Computed properties of CaYAg2Ge2 (P-3m1)

CaYAg2Ge2 was built from CaYCu2Ge2 (P-3m1) by replacing Cu by Ag.

How was it computed?
The DFT code relaxed the cell in PBEsol, with the DFT code's soft PAW datasets, plane waves to 420 eV, Gaussian smearing of 0.1 eV. A copy was also relaxed with the hybrid HSE06, the machine-learned potential PET-OMat-S and r2SCAN.

Computing times, on virtual CPUs of a shared AMD EPYC server
Method | k-points | One run
PBEsol | 9×9×5 | 25 s on 1 CPU
r2SCAN | 9×9×5 | 26 s on 1 CPU
HSEsol | 7×7×4 | 66 s on 4 CPUs
HSE06 | 7×7×4 | 40 s on 4 CPUs
PET-OMat-S | n/a | under 1 s on 1 CPU
One run is the wall time to compute the 6-atom cell from scratch, at fixed geometry with those k-points, plus any analysis of its bands, orbitals and charges, which differs between methods.

A machine-learned potential finds that this structure, once disturbed, distorts and gains at least 26 meV per atom. HSE06 tends to make a metal's bands too wide and its moments too large, so a GGA is often nearer to measurement. The density of states is a broadened average over interpolated bands, and can be 20% or more from the value at the Fermi level itself.

Where are the atoms?
The crystal is trigonal (P-3m1). Its primitive cell in extended XYZ format, in Å:
6
Lattice="4.4605 0 0 -2.2302 3.8629 0 0 0 7.3103" pbc="T T T"
Ca 0 0 0
Ag 0 2.575 1.878
Ag 2.23 1.288 5.432
Ge 0 2.575 5.292
Ge 2.23 1.288 2.018
Y 0 0 3.655

What does the calculation predict?
Property | PBEsol | HSE06 | PET-OMat-S | r2SCAN
Formation energy (eV/atom) | −0.575 | −0.558 | −0.534 | −0.573
Volume per atom (Å³) | 20.99 | 22.00 | 22.16 | 21.74
Bulk modulus (GPa) | 67 | 62 | 59 | 67
Density of states at E_F (states/eV per atom) | 0.43 | 0.40 | n/a | 0.48
Shear modulus (GPa) | 41 | 39 | 32 | 40
Debye temperature from elasticity (K) | 303 | 297 | 272 | 301
Highest phonon at Γ (cm⁻¹) | 204 | 200 | 193 | 200

It has no band gap in PBEsol, and the states at the Fermi level are mainly Ge p. It has none in HSEsol or HSE06 either.

What is known of its stability?
At 0 K, PBEsol finds it unstable, with imaginary vibration at the zone centre (down to 49i cm⁻¹).